Relaxed structures: TiPtGe

In TiPtGe, one Pt atom in 8 was replaced by Li, Mg or Mo. All runs used one cell of 24 atoms, in which the atoms and the lattice relaxed.

Li substituting for Pt in TiPtGe (F-43m), 1 in 8, spin-polarized, relaxed in r2SCAN:
{"group": "F-43m", "cell": {"a": 11.855}, "sites": [["Ge", "16e", 0.1253, 0.1253, 0.3747], ["Ge", "16e", 0.1288, 0.1288, 0.8712], ["Li", "4d", 0.25, 0.25, 0.75], ["Pt", "4c", 0.25, 0.25, 0.25], ["Pt", "24f", 0, 0, 0.2504], ["Ti", "16e", 0.1247, 0.1247, 0.1247], ["Ti", "16e", 0.1268, 0.1268, 0.6268]]}

Li substituting for Pt in TiPtGe (F-43m), 1 in 8, spin-polarized, relaxed in PBEsol:
{"group": "F-43m", "cell": {"a": 11.798}, "sites": [["Ge", "16e", 0.1252, 0.1252, 0.3748], ["Ge", "16e", 0.129, 0.129, 0.871], ["Li", "4d", 0.25, 0.25, 0.75], ["Pt", "4c", 0.25, 0.25, 0.25], ["Pt", "24f", 0, 0, 0.2502], ["Ti", "16e", 0.1247, 0.1247, 0.1247], ["Ti", "16e", 0.1267, 0.1267, 0.6267]]}

Li substituting for Pt in TiPtGe (F-43m), 1 in 8, spin-polarized, relaxed in r2SCAN+D3(BJ)-ATM:
{"group": "F-43m", "cell": {"a": 11.82}, "sites": [["Ge", "16e", 0.1252, 0.1252, 0.3748], ["Ge", "16e", 0.1289, 0.1289, 0.8711], ["Li", "4d", 0.25, 0.25, 0.75], ["Pt", "4c", 0.25, 0.25, 0.25], ["Pt", "24f", 0, 0, 0.2504], ["Ti", "16e", 0.1247, 0.1247, 0.1247], ["Ti", "16e", 0.127, 0.127, 0.627]]}

Mg substituting for Pt in TiPtGe (F-43m), 1 in 8, spin-polarized, relaxed in r2SCAN:
{"group": "F-43m", "cell": {"a": 11.977}, "sites": [["Ge", "16e", 0.1247, 0.1247, 0.8753], ["Ge", "16e", 0.1263, 0.1263, 0.3737], ["Mg", "4d", 0.25, 0.25, 0.75], ["Pt", "4c", 0.25, 0.25, 0.25], ["Pt", "24f", 0, 0, 0.2497], ["Ti", "16e", 0.1187, 0.1187, 0.6187], ["Ti", "16e", 0.1242, 0.1242, 0.1242]]}

Mg substituting for Pt in TiPtGe (F-43m), 1 in 8, spin-polarized, relaxed in PBEsol:
{"group": "F-43m", "cell": {"a": 11.912}, "sites": [["Ge", "16e", 0.1246, 0.1246, 0.8754], ["Ge", "16e", 0.1261, 0.1261, 0.3739], ["Mg", "4d", 0.25, 0.25, 0.75], ["Pt", "4c", 0.25, 0.25, 0.25], ["Pt", "24f", 0, 0, 0.2498], ["Ti", "16e", 0.1191, 0.1191, 0.6191], ["Ti", "16e", 0.1245, 0.1245, 0.1245]]}

Mg substituting for Pt in TiPtGe (F-43m), 1 in 8, spin-polarized, relaxed in r2SCAN+D3(BJ)-ATM:
{"group": "F-43m", "cell": {"a": 11.941}, "sites": [["Ge", "16e", 0.1248, 0.1248, 0.8752], ["Ge", "16e", 0.1262, 0.1262, 0.3738], ["Mg", "4d", 0.25, 0.25, 0.75], ["Pt", "4c", 0.25, 0.25, 0.25], ["Pt", "24f", 0, 0, 0.2497], ["Ti", "16e", 0.119, 0.119, 0.619], ["Ti", "16e", 0.1243, 0.1243, 0.1243]]}

Mo substituting for Pt in TiPtGe (F-43m), 1 in 8, spin-polarized, relaxed in r2SCAN:
{"group": "F-43m", "cell": {"a": 11.939}, "sites": [["Ge", "16e", 0.1257, 0.1257, 0.3743], ["Ge", "16e", 0.1265, 0.1265, 0.8735], ["Mo", "4d", 0.25, 0.25, 0.75], ["Pt", "4c", 0.25, 0.25, 0.25], ["Pt", "24f", 0, 0, 0.2493], ["Ti", "16e", 0.1237, 0.1237, 0.6237], ["Ti", "16e", 0.1248, 0.1248, 0.1248]]}

Mo substituting for Pt in TiPtGe (F-43m), 1 in 8, spin-polarized, relaxed in PBEsol (doubtful):
{"group": "F-43m", "cell": {"a": 11.881}, "sites": [["Ge", "16e", 0.1258, 0.1258, 0.3742], ["Ge", "16e", 0.1274, 0.1274, 0.8726], ["Mo", "4d", 0.25, 0.25, 0.75], ["Pt", "4c", 0.25, 0.25, 0.25], ["Pt", "24f", 0, 0, 0.2493], ["Ti", "16e", 0.1233, 0.1233, 0.6233], ["Ti", "16e", 0.1247, 0.1247, 0.1247]]}

Mo substituting for Pt in TiPtGe (F-43m), 1 in 8, spin-polarized, relaxed in r2SCAN+D3(BJ)-ATM:
{"group": "F-43m", "cell": {"a": 11.906}, "sites": [["Ge", "16e", 0.1257, 0.1257, 0.3743], ["Ge", "16e", 0.1264, 0.1264, 0.8736], ["Mo", "4d", 0.25, 0.25, 0.75], ["Pt", "4c", 0.25, 0.25, 0.25], ["Pt", "24f", 0, 0, 0.2493], ["Ti", "16e", 0.1238, 0.1238, 0.6238], ["Ti", "16e", 0.1249, 0.1249, 0.1249]]}
